Relaxed structures: TaSn2

The crystal structure of TaSn2 was changed from Fddd to P6222 or P6422. The composition was held, and the atoms and the lattice relaxed within each structure's symmetry.

TaSn2 (Fddd), relaxed in r2SCAN+D3(BJ)-ATM (our DFT code):
{"group": "Fddd", "origin": 2, "cell": {"a": 5.658, "b": 9.774, "c": 19.19}, "sites": [["Sn", "16f", 0.125, 0.2933, 0.625], ["Sn", "16g", 0.125, 0.125, 0.0437], ["Ta", "16g", 0.125, 0.125, 0.4976]]}

TaSn2 (Fddd), relaxed in OFR2 (VASP):
{"group": "Fddd", "origin": 2, "cell": {"a": 5.639, "b": 9.767, "c": 19.153}, "sites": [["Sn", "16f", 0.125, 0.2935, 0.625], ["Sn", "16g", 0.125, 0.125, 0.0441], ["Ta", "16g", 0.125, 0.125, 0.4978]]}

TaSn2 (Fddd), relaxed in LDA (SIESTA):
{"group": "Fddd", "origin": 2, "cell": {"a": 5.607, "b": 9.694, "c": 19.09}, "sites": [["Sn", "16f", 0.125, 0.2939, 0.625], ["Sn", "16g", 0.125, 0.125, 0.044], ["Ta", "16g", 0.125, 0.125, 0.4979]]}

TaSn2 (P6222), relaxed in r2SCAN (our DFT code):
{"group": "P6_222", "cell": {"a": 5.366, "c": 7.416}, "sites": [["Sn", "6i", 0.1673, 0.3346, 0], ["Ta", "3c", 0, 0.5, "2/3"]]}

TaSn2 (P6222), relaxed in PBEsol (our DFT code):
{"group": "P6_222", "cell": {"a": 5.333, "c": 7.382}, "sites": [["Sn", "6i", 0.1676, 0.3352, 0], ["Ta", "3c", 0, 0.5, "2/3"]]}

TaSn2 (P6222), relaxed in HSE06 (our DFT code):
{"group": "P6_222", "cell": {"a": 5.354, "c": 7.39}, "sites": [["Sn", "6i", 0.167, 0.334, 0], ["Ta", "3c", 0, 0.5, "2/3"]]}

TaSn2 (P6422), relaxed in r2SCAN (our DFT code):
{"group": "P6_422", "cell": {"a": 5.366, "c": 7.416}, "sites": [["Sn", "6i", 0.1673, 0.3346, 0], ["Ta", "3c", 0, 0.5, "1/3"]]}

TaSn2 (P6422), relaxed in r2SCAN+D3(BJ)-ATM (our DFT code):
{"group": "P6_422", "cell": {"a": 5.343, "c": 7.395}, "sites": [["Sn", "6i", 0.1672, 0.3344, 0], ["Ta", "3c", 0, 0.5, "1/3"]]}

TaSn2 (P6422), relaxed in OFR2 (VASP):
{"group": "P6_422", "cell": {"a": 5.337, "c": 7.384}, "sites": [["Sn", "6i", 0.1674, 0.3349, 0], ["Ta", "3c", 0, 0.5, "1/3"]]}

TaSn2 (P6422), relaxed in HSE06 (our DFT code):
{"group": "P6_422", "cell": {"a": 5.354, "c": 7.39}, "sites": [["Sn", "6i", 0.167, 0.334, 0], ["Ta", "3c", 0, 0.5, "1/3"]]}

TaSn2 (P6422), relaxed in LDA (SIESTA):
{"group": "P6_422", "cell": {"a": 5.309, "c": 7.353}, "sites": [["Sn", "6i", 0.1679, 0.3357, 0], ["Ta", "3c", 0, 0.5, "1/3"]]}
